Relaxed structures: Ta2N

In Ta2N, every Ta atom was replaced by V, Nb, Mo or W. Each began in the structure of Ta2N, and the atoms and the lattice relaxed within its symmetry.

V2N (P-3m1), relaxed in PBEsol (Quantum ESPRESSO):
{"group": "P-3m1", "cell": {"a": 2.852, "c": 4.376}, "sites": [["N", "1a", 0, 0, 0], ["V", "2d", "1/3", "2/3", 0.2497]]}

Nb2N (P-3m1), relaxed in PBEsol (Quantum ESPRESSO):
{"group": "P-3m1", "cell": {"a": 3.115, "c": 4.8}, "sites": [["N", "1a", 0, 0, 0], ["Nb", "2d", "1/3", "2/3", 0.2464]]}

Mo2N (P-3m1), unstable to distortion according to a learned potential, relaxed in PBEsol (Quantum ESPRESSO):
{"group": "P-3m1", "cell": {"a": 2.844, "c": 5.099}, "sites": [["Mo", "2d", "1/3", "2/3", 0.2649], ["N", "1a", 0, 0, 0]]}

W2N (P-3m1), unstable to distortion according to a learned potential, relaxed in PBEsol (Quantum ESPRESSO):
{"group": "P-3m1", "cell": {"a": 2.802, "c": 5.308}, "sites": [["N", "1a", 0, 0, 0], ["W", "2d", "1/3", "2/3", 0.2688]]}

W2N (P-3m1), held on the lattice of Ta2N, relaxed in PBEsol (Quantum ESPRESSO):
{"group": "P-3m1", "cell": {"a": 3.079, "c": 4.819}, "sites": [["N", "1a", 0, 0, 0], ["W", "2d", "1/3", "2/3", 0.2602]]}
